EuOs2Ga10 (Cmcm)

The starting structure is that of PrOs2Al10 (Cmcm), with Pr replaced by Eu, and Al replaced by Ga.

VASP relaxed the atoms and the lattice in PBE+U, with PBE PAW potentials (Ga_d, Eu, Os), a 520 eV cutoff, Gaussian smearing of 0.1 eV, U = 6 eV on Eu f and 4×4×3 k-points along the computed cell's own vectors. The spins are collinear and spin–orbit coupling is left out, so no moment has an orbital part. An atom's moment is the part within a sphere round it, so the atoms' moments needn't add up to the cell's. In a test, a search of spin orders like the one below ended with antiparallel spins for three in four known antiferromagnets, and with parallel ones for seven in eight ferromagnets.

Computing times, on virtual CPUs of a shared Intel Xeon server
Method | k-points | Work | Runs | Total CPU time
PBE+U (VASP) | 4×4×3 | 1 cell of 26 atoms, relaxed | 6 | 44 h
A total includes any relaxation, mostly from another method's geometry, and further runs for band edges, spin states, other properties or references, whose cells and meshes can differ.

The PBE+U formation energy is against the pure elements, each relaxed by the same method, and has no fitted corrections. In a test on known compounds, such values lay typically 0.05 eV per atom from measured enthalpies, and over 0.18 in one case of ten. It doesn't show whether the crystal is stable against other compounds.

The crystal is orthorhombic (Cmcm). Its 26-atom cell in extended XYZ format, in Å:
26
Lattice="4.7548 -5.0665 0 4.7548 5.0665 0 0 0 9.3591" pbc="T T T"
Ga 4.755 -1.221 5.012
Ga 4.755 1.221 4.347
Ga 4.755 1.221 0.332
Ga 4.755 -1.221 9.027
Ga 1.979 0 4.68
Ga 7.531 0 4.68
Ga 7.531 0 0
Ga 1.979 0 0
Ga 4.755 -3.428 1.016
Ga 4.755 3.428 8.343
Ga 4.755 3.428 5.696
Ga 4.755 -3.428 3.663
Ga 6.641 -1.316 7.019
Ga 2.869 1.316 2.34
Ga 2.869 -1.316 7.019
Ga 6.641 1.316 2.34
Ga 3.204 1.342 7.019
Ga 6.306 -1.342 2.34
Ga 6.306 1.342 7.019
Ga 3.204 -1.342 2.34
Eu 4.755 -3.788 7.019
Eu 4.755 3.788 2.34
Os 2.377 2.533 4.68
Os 2.377 2.533 0
Os 2.377 -2.533 0
Os 2.377 -2.533 4.68

Spin moments in μB, in the same order of atoms:
PBE+U: 0.00 0.00 0.00 0.00 0.00 0.00 0.00 0.00 0.00 0.00 0.00 0.00 0.00 0.00 0.00 0.00 0.00 0.00 0.00 0.00 6.71 −6.71 0.00 0.00 0.00 0.00

Net spin moment of the 26-atom cell: PBE+U gives 0.00 μB
Formation energy: PBE+U gives −0.218 eV/atom
Volume: PBE+U gives 17.34 Å³ per atom

In PBE+U the state given has antiparallel spins that cancel, and no gap or one of under 0.1 eV. Its spins started with sizes of 7 μB on Eu. The crystal was first relaxed from a start with parallel spins, and one other pattern of signs was then tried at that geometry. That lay 2 meV per atom of Eu below the first state, so it was relaxed in its turn and is the one given. The first had parallel spins, with a net moment of 14.09 μB for this cell. So small a difference leaves the true order open. The relaxation kept the symmetry of the atoms and their starting spins. Any distortions of under 0.02 Å were then averaged out.